Relaxed structures: Ge2STe

One point defect at a time was put into strained Ge2STe: S vacancy; Te vacancy. The perfect cell has 32 atoms. Its lattice was held, and the atoms relaxed.

Ge2STe (Pm), under +0.8% of biaxial strain in the (001) plane (on the ordered crystal's own axes), relaxed in PBE (GPAW):
{"group": "Pm", "cell": {"a": 4.384, "b": 4.039, "c": 5.998, "beta": 96.73}, "sites": [["Ge", "1a", 0.0056, 0, 0.96], ["Ge", "1b", 0.5429, 0.5, 0.5254], ["S", "1a", 0.9004, 0, 0.552], ["Te", "1b", 0.4671, 0.5, 0.0047]]}

A neutral S vacancy in Ge2STe (Pm), under +0.8% of biaxial strain in the (001) plane (on the ordered crystal's own axes), 32-atom cell, relaxed in PBE (GPAW):
31
Lattice="8.0602 0 5.9629 -0.7081 8.0782 5.956 -0.7081 -8.0782 5.956" pbc="T T T"
Ge 0.287 -0.575 1.742
Te 1.62 2.044 5.821
Te 1.539 -2.009 5.946
Ge 3.685 -3.902 6.132
Te 6.312 -1.728 6.147
Ge 3.757 3.95 6.133
Ge 3.564 0.02 6.152
Ge 0.706 -6.214 8.419
S -0.704 -4.144 8.47
S -0.602 -0.013 8.499
S 3.8 -3.913 8.55
S 3.726 0.032 8.575
Ge 1.039 1.915 8.639
S -0.605 3.794 8.576
S 3.895 3.963 8.569
Ge 0.873 -2.076 8.694
Ge 5.399 2.029 8.715
Ge 5.359 -5.959 8.765
Ge 5.303 -1.931 8.788
Ge 0.975 5.638 8.86
Te 5.16 -6.041 11.76
Te 5.304 2.115 11.798
Te 1.04 2.185 11.831
Ge 7.151 -4.039 12.029
Te 5.245 -1.953 11.954
Te 0.768 -1.745 11.98
Ge 7.293 0.04 12.065
Ge 2.909 0.103 12.146
Ge 7.31 4.057 12.125
S 3.133 0.101 14.553
Ge 4.661 -1.947 14.697

A neutral Te vacancy in Ge2STe (Pm), under +0.8% of biaxial strain in the (001) plane (on the ordered crystal's own axes), 32-atom cell, relaxed in PBE (GPAW):
31
Lattice="8.0602 0 5.9629 -0.7081 8.0782 5.956 -0.7081 -8.0782 5.956" pbc="T T T"
Ge 0.067 -0.09 0.208
S 0.12 -0.078 2.633
Ge 1.584 -2.082 2.853
Te 1.542 -6.059 6.049
Te 1.589 -1.851 5.962
Te 1.589 5.89 5.962
Ge 3.95 -0.022 6.13
Ge -0.641 -3.949 6.164
Ge 3.568 -3.927 6.23
Ge -0.583 0.517 6.345
Ge -0.583 3.522 6.345
Ge 0.716 2.02 8.483
S -0.588 -3.961 8.589
S 3.923 0.038 8.566
S 3.923 4.001 8.566
Ge 0.968 -6.059 8.74
S 3.729 -3.991 8.651
S -0.794 0.05 8.697
S -0.794 3.989 8.697
Ge 5.257 -6.059 8.797
Ge 0.876 -1.957 8.809
Ge 5.467 2.02 8.805
Ge 5.339 -2.031 8.869
Ge 5.339 6.07 8.869
Te 5.436 -6.059 11.841
Te 5.193 -2.029 11.814
Te 5.193 6.068 11.814
Te 5.111 2.02 11.852
Ge 3.242 -4.017 12.086
Ge 2.86 -0.112 12.186
S 3.021 -0.048 14.607
